Relaxed structures: Al3As2Sb

In Al3As2Sb, one As atom in 16 (site 1 of 2) was replaced by Sn or Te. All runs used one cell of 48 atoms, in which the atoms and the lattice relaxed.

Sn substituting for As (site 1 of 2) in Al3As2Sb (P63mc), 1 in 16, spin-polarized, relaxed in r2SCAN:
{"group": "P3m1", "cell": {"a": 8.254, "c": 20.548}, "sites": [["Al", "1a", 0, 0, 0.1656], ["Al", "1a", 0, 0, 0.5084], ["Al", "1a", 0, 0, 0.8325], ["Al", "1b", "1/3", "2/3", 0.007], ["Al", "1b", "1/3", "2/3", 0.3241], ["Al", "1b", "1/3", "2/3", 0.6656], ["Al", "3d", 0.0002, 0.5001, 0.5052], ["Al", "3d", 0.0005, 0.5002, 0.1668], ["Al", "3d", 0.3319, 0.1659, 0.3246], ["Al", "3d", 0.336, 0.168, 0.0088], ["Al", "3d", 0.3429, 0.1714, 0.6635], ["Al", "3d", 0.5005, 0.0009, 0.8242], ["As", "1a", 0, 0, 0.045], ["As", "1b", "1/3", "2/3", 0.2045], ["As", "1b", "1/3", "2/3", 0.5441], ["As", "3d", 0.0013, 0.5007, 0.0465], ["As", "3d", 0.3327, 0.1664, 0.2044], ["As", "3d", 0.3371, 0.1686, 0.5426], ["As", "3d", 0.5003, 0.0006, 0.704], ["Sb", "1a", 0, 0, 0.3772], ["Sb", "1b", "1/3", "2/3", 0.876], ["Sb", "3d", 0.0004, 0.5002, 0.3751], ["Sb", "3d", 0.3387, 0.1693, 0.8794], ["Sn", "1a", 0, 0, 0.7072]]}

Sn substituting for As (site 1 of 2) in Al3As2Sb (P63mc), 1 in 16, spin-polarized, relaxed in PBEsol:
{"group": "P3m1", "cell": {"a": 8.238, "c": 20.501}, "sites": [["Al", "1a", 0, 0, 0.1652], ["Al", "1a", 0, 0, 0.5093], ["Al", "1a", 0, 0, 0.8325], ["Al", "1b", "1/3", "2/3", 0.0069], ["Al", "1b", "1/3", "2/3", 0.324], ["Al", "1b", "1/3", "2/3", 0.6658], ["Al", "3d", 0.0004, 0.5002, 0.5053], ["Al", "3d", 0.0005, 0.5002, 0.1669], ["Al", "3d", 0.3312, 0.1656, 0.3245], ["Al", "3d", 0.3363, 0.1682, 0.0088], ["Al", "3d", 0.3422, 0.1711, 0.6637], ["Al", "3d", 0.5005, 0.0009, 0.824], ["As", "1a", 0, 0, 0.0445], ["As", "1b", "1/3", "2/3", 0.2043], ["As", "1b", "1/3", "2/3", 0.5441], ["As", "3d", 0.0015, 0.5008, 0.0464], ["As", "3d", 0.3325, 0.1663, 0.2042], ["As", "3d", 0.3374, 0.1687, 0.5427], ["As", "3d", 0.5004, 0.0008, 0.7036], ["Sb", "1a", 0, 0, 0.378], ["Sb", "1b", "1/3", "2/3", 0.876], ["Sb", "3d", 0.0002, 0.5001, 0.3752], ["Sb", "3d", 0.339, 0.1695, 0.8795], ["Sn", "1a", 0, 0, 0.7071]]}

Te substituting for As (site 1 of 2) in Al3As2Sb (P63mc), 1 in 16, relaxed in r2SCAN:
{"group": "P3m1", "cell": {"a": 8.308, "c": 20.373}, "sites": [["Al", "1a", 0, 0, 0.1663], ["Al", "1a", 0, 0, 0.5077], ["Al", "1a", 0, 0, 0.8376], ["Al", "1b", "1/3", "2/3", 0.0086], ["Al", "1b", "1/3", "2/3", 0.3253], ["Al", "1b", "1/3", "2/3", 0.6635], ["Al", "3d", 0.0003, 0.5001, 0.1671], ["Al", "3d", 0.0007, 0.5004, 0.5055], ["Al", "3d", 0.0013, 0.5007, 0.8258], ["Al", "3d", 0.3324, 0.1662, 0.3253], ["Al", "3d", 0.3346, 0.1673, 0.0095], ["Al", "3d", 0.3605, 0.1803, 0.6625], ["As", "1a", 0, 0, 0.0444], ["As", "1b", "1/3", "2/3", 0.2042], ["As", "1b", "1/3", "2/3", 0.5428], ["As", "3d", 0.0006, 0.5003, 0.0454], ["As", "3d", 0.0035, 0.5017, 0.7043], ["As", "3d", 0.3328, 0.1664, 0.204], ["As", "3d", 0.3354, 0.1677, 0.5428], ["Sb", "1a", 0, 0, 0.3763], ["Sb", "1b", "1/3", "2/3", 0.8763], ["Sb", "3d", 0.3401, 0.17, 0.8776], ["Sb", "3d", 0.5001, 0.0002, 0.3748], ["Te", "1a", 0, 0, 0.7049]]}

Te substituting for As (site 1 of 2) in Al3As2Sb (P63mc), 1 in 16, relaxed in PBEsol:
{"group": "P3m1", "cell": {"a": 8.301, "c": 20.308}, "sites": [["Al", "1a", 0, 0, 0.1665], ["Al", "1a", 0, 0, 0.5077], ["Al", "1a", 0, 0, 0.8377], ["Al", "1b", "1/3", "2/3", 0.0093], ["Al", "1b", "1/3", "2/3", 0.3249], ["Al", "1b", "1/3", "2/3", 0.6634], ["Al", "3d", 0.0001, 0.5, 0.1676], ["Al", "3d", 0.0006, 0.5003, 0.5052], ["Al", "3d", 0.0017, 0.5008, 0.8262], ["Al", "3d", 0.3322, 0.1661, 0.325], ["Al", "3d", 0.3347, 0.1674, 0.01], ["Al", "3d", 0.3613, 0.1807, 0.6625], ["As", "1a", 0, 0, 0.0442], ["As", "1b", "1/3", "2/3", 0.2037], ["As", "1b", "1/3", "2/3", 0.5422], ["As", "3d", 0.0005, 0.5002, 0.0454], ["As", "3d", 0.004, 0.502, 0.7045], ["As", "3d", 0.3327, 0.1664, 0.2036], ["As", "3d", 0.3357, 0.1678, 0.5424], ["Sb", "1a", 0, 0, 0.3763], ["Sb", "1b", "1/3", "2/3", 0.877], ["Sb", "3d", 0.3403, 0.1701, 0.878], ["Sb", "3d", 0.5001, 0.0003, 0.3745], ["Te", "1a", 0, 0, 0.7046]]}

Te substituting for As (site 1 of 2) in Al3As2Sb (P63mc), 1 in 16, relaxed in HSE06:
{"group": "P3m1", "cell": {"a": 8.299, "c": 20.366}, "sites": [["Al", "1a", 0, 0, 0.1666], ["Al", "1a", 0, 0, 0.5078], ["Al", "1a", 0, 0, 0.8359], ["Al", "1b", "1/3", "2/3", 0.0082], ["Al", "1b", "1/3", "2/3", 0.3255], ["Al", "1b", "1/3", "2/3", 0.6641], ["Al", "3d", 0.0002, 0.5001, 0.1672], ["Al", "3d", 0.0005, 0.5002, 0.5057], ["Al", "3d", 0.0012, 0.5006, 0.826], ["Al", "3d", 0.3324, 0.1662, 0.3256], ["Al", "3d", 0.3344, 0.1672, 0.009], ["Al", "3d", 0.3633, 0.1817, 0.6624], ["As", "1a", 0, 0, 0.0446], ["As", "1b", "1/3", "2/3", 0.2042], ["As", "1b", "1/3", "2/3", 0.5431], ["As", "3d", 0.0006, 0.5003, 0.0454], ["As", "3d", 0.0037, 0.5018, 0.7046], ["As", "3d", 0.3329, 0.1665, 0.2042], ["As", "3d", 0.3358, 0.1679, 0.5428], ["Sb", "1a", 0, 0, 0.3763], ["Sb", "1b", "1/3", "2/3", 0.8763], ["Sb", "3d", 0.3391, 0.1695, 0.8774], ["Sb", "3d", 0.5, 0.0001, 0.3749], ["Te", "1a", 0, 0, 0.7038]]}
